Relaxed structures: Sn2SSe3

The amount of Sb in Sn2SSe3 was varied, by putting it in place of one Sn atom (site 3 of 4) in cells of 24 and 12 atoms. In each cell the atoms and the lattice relaxed.

Sn2SSe3 (P2/m), relaxed in LDA (CP2K):
{"group": "P2/m", "cell": {"a": 6.514, "b": 3.767, "c": 11.682, "beta": 90.09}, "sites": [["S", "2m", 0.3328, 0, 0.1218], ["Se", "2m", 0.3345, 0, 0.6353], ["Se", "2n", 0.166, 0.5, 0.8647], ["Se", "2n", 0.1671, 0.5, 0.3647], ["Sn", "1a", 0, 0, 0], ["Sn", "1c", 0, 0, 0.5], ["Sn", "1e", 0.5, 0.5, 0], ["Sn", "1h", 0.5, 0.5, 0.5]]}

Sb substituting for Sn (site 3 of 4) in Sn2SSe3 (P2/m), 12.5% Sb, spin-polarized, relaxed in r2SCAN+D3(BJ) (VASP):
{"group": "C2/m", "cell": {"a": 13.121, "b": 7.603, "c": 13.96, "beta": 117.96}, "sites": [["S", "8j", 0.027, 0.2442, 0.8835], ["Sb", "2b", 0, 0.5, 0], ["Se", "4i", 0.0194, 0.5, 0.3715], ["Se", "4i", 0.0195, 0, 0.3715], ["Se", "4i", 0.2312, 0, 0.1286], ["Se", "4i", 0.2362, 0.5, 0.1309], ["Se", "8j", 0.2311, 0.2502, 0.6285], ["Sn", "2a", 0, 0, 0], ["Sn", "4e", 0.25, 0.25, 0], ["Sn", "4h", 0, 0.25, 0.5], ["Sn", "4i", 0.2499, 0.5, 0.4998]]}

Sb substituting for Sn (site 3 of 4) in Sn2SSe3 (P2/m), 12.5% Sb, spin-polarized, relaxed in PBE+D3(BJ) (VASP):
{"group": "C2/m", "cell": {"a": 13.17, "b": 7.631, "c": 13.573, "beta": 119.0}, "sites": [["S", "8j", 0.1462, 0.2548, 0.1224], ["Sb", "2a", 0, 0, 0], ["Se", "4i", 0.0994, 0.5, 0.865], ["Se", "4i", 0.1015, 0, 0.8624], ["Se", "4i", 0.1512, 0.5, 0.6351], ["Se", "4i", 0.1513, 0, 0.6355], ["Se", "8j", 0.0995, 0.25, 0.3648], ["Sn", "2b", 0, 0.5, 0], ["Sn", "4e", 0.25, 0.25, 0], ["Sn", "4h", 0, 0.25, 0.5], ["Sn", "4i", 0.25, 0.5, 0.5001]]}

Sb substituting for Sn (site 3 of 4) in Sn2SSe3 (P2/m), 12.5% Sb, spin-polarized, relaxed in LDA (CP2K):
{"group": "C2/m", "cell": {"a": 13.067, "b": 7.572, "c": 13.325, "beta": 119.33}, "sites": [["S", "8j", 0.1474, 0.2563, 0.1241], ["Sb", "2a", 0, 0, 0], ["Se", "4i", 0.0991, 0.5, 0.8643], ["Se", "4i", 0.1018, 0, 0.8616], ["Se", "4i", 0.1514, 0.5, 0.6354], ["Se", "4i", 0.1516, 0, 0.6361], ["Se", "8j", 0.0993, 0.2498, 0.3643], ["Sn", "2b", 0, 0.5, 0], ["Sn", "4e", 0.25, 0.25, 0], ["Sn", "4h", 0, 0.2499, 0.5], ["Sn", "4i", 0.2499, 0.5, 0.4999]]}

Sb substituting for Sn (site 3 of 4) in Sn2SSe3 (P2/m), 25% Sb, relaxed in r2SCAN+D3(BJ) (VASP):
12
Lattice="0 -3.799 0 -6.5758 0 0.0024 0.005 0 -12.4225" pbc="T T T"
S -2.125 0 -10.962
Se -5.534 -1.9 -10.81
Se -1.098 -1.9 -7.793
Se -4.377 0 -7.796
Sn -3.285 -1.9 -6.21
Sn 0.002 0 -6.211
Se -5.473 -1.9 -4.627
Se -2.193 0 -4.624
Se -1.037 -1.9 -1.61
S -4.446 0 -1.458
Sb -3.288 -1.9 0.001
Sn 0 0 0

Sb substituting for Sn (site 3 of 4) in Sn2SSe3 (P2/m), 25% Sb, relaxed in PBE+D3(BJ) (VASP):
12
Lattice="0 -3.8054 0 -6.6014 0 -0.0148 -0.0273 0 -11.9799" pbc="T T T"
S -2.173 0 -10.508
Se -5.583 -1.903 -10.361
Se -1.118 -1.903 -7.598
Se -4.408 0 -7.609
Sn -3.314 -1.903 -5.997
Sn -0.014 0 -5.99
Se -5.511 -1.903 -4.397
Se -2.221 0 -4.385
Se -1.046 -1.903 -1.634
S -4.456 0 -1.486
Sb -3.301 -1.903 -0.007
Sn 0 0 0

Sb substituting for Sn (site 3 of 4) in Sn2SSe3 (P2/m), 25% Sb, relaxed in LDA (CP2K) (doubtful: it relaxed to a cell whose proportions differ from the given one's by over 8%):
12
Lattice="0 -3.7969 0 -6.5694 0 -0.0202 -0.0372 0 -11.3551" pbc="T T T"
S -2.179 0 -9.882
Se -5.567 -1.898 -9.758
Se -1.119 -1.898 -7.269
Se -4.39 0 -7.268
Sn -3.303 -1.898 -5.688
Sn -0.019 0 -5.678
Se -5.488 -1.898 -4.106
Se -2.216 0 -4.107
Se -1.04 -1.898 -1.617
S -4.428 0 -1.493
Sb -3.285 -1.898 -0.01
Sn 0 0 0
